Crystal record: C10H10O4Te2 (P-1)

C10H10O4Te2 was modelled from C10H10O4S2 (P-1) by replacing S by Te.

VASP relaxed the cell in HSE06+D3, with PBE PAW potentials (H, C, O, Te_GW), a 520 eV cutoff, Gaussian smearing of 0.02 eV, 25% exact exchange screened at 0.2 1/Å, and energies, forces and stresses corrected to twice the k-points along each axis by r2SCAN's change. A copy was also relaxed with r2SCAN+D3(BJ) (our DFT code).

Computing times, on virtual CPUs of a shared AMD EPYC server
Method | k-points | One run
HSE06+D3 (VASP) | 3×3×3 | not given
r2SCAN+D3(BJ) (our DFT code) | 4×3×3 | 64 s on 1 CPU
r2SCAN+rVV10 (VASP) | 4×3×3 | not given
MVS (VASP) | 4×3×3 | not given
TPSSh (VASP) | 3×2×2 | not given
HSE06+BSE (VASP) | 5×4×4 | not given
One run is the wall time to compute the 26-atom cell from scratch, at fixed geometry with those k-points, plus any analysis of its bands, orbitals and charges, which differs between methods. Semilocal runs correct the energies, forces and stresses of HSE06+D3 (VASP) for a coarse k-mesh, and a single run's time leaves them out. The time of a method with +BSE in its name includes its semilocal bands and screening, but not the run whose gap it borrows.

Spin-orbit coupling is left out of the properties listed below, though the crystal holds Te. The formation energy's elemental references include diamond-cubic C. HSE06+D3 (VASP): In tests on layered crystals, this functional mostly had a layer's own lattice within 1%, but put the layers 2 to 3% too far apart. The HSE06+D3 k-mesh is coarse, which can put its gap about 0.05 eV off.

The crystal is triclinic, P-1 (No. 2), with a = 5.675 Å, b = 6.825 Å, c = 8.355 Å, α = 89.8°, β = 70.4°, γ = 80.8°. Its sites are H 2i (0.298, 0.021, 0.975), 2i (0.108, 0.174, 0.718), 2i (0.638, 0.141, 0.411), 2i (0.171, 0.552, 0.073), 2i (0.023, 0.556, 0.747); C 2i (0.146, 0.817, 0.426), 2i (0.059, 0.100, 0.623), 2i (0.797, 0.081, 0.451), 2i (0.172, 0.451, 0.175), 2i (0.309, 0.250, 0.099); O 2i (0.521, 0.184, 0.106), 2i (0.190, 0.152, 0.026); Te 2i (0.381, 0.545, 0.323).

At 0 K, rVV10 in our DFT code finds no imaginary vibration at the zone centre.

Property | HSE06+D3 | r2SCAN+D3(BJ)
Band gap (eV) | 3.44 | 2.72
Formation energy (eV/atom) | n/a | −0.308
Volume per atom (Å³) | 11.56 | 11.25
Harmonic-mean electron mass (m_e) | 1.175 | 1.309

In HSE06+D3 the gap is indirect. The machine-learned potential MACE-MPA-0+D3(BJ) has no result, as it relaxes the parent to another structure. Excitons were added by the Bethe-Salpeter equation (HSE06+BSE, in VASP), on r2SCAN bands moved rigidly to the gap of HSE06+D3. In tests, such excitons' binding energies lay 10 to 90% above those of published calculations. The ions are held still. In a polar crystal their screening weakens the real binding, at times severalfold if it is well under 1 eV. HSE06's gap is often 1 to 3 eV too narrow in a wide-gap crystal, and about 1 eV in a thin film, which puts the excitons too low by as much, and an index up to 15% too high. In HSE06+BSE, the lowest direct exciton's binding energy is 1.13 eV and the lowest bright exciton's energy is 2.57 eV. The binding energy counts from the smallest direct gap, and that exciton is dark or weak.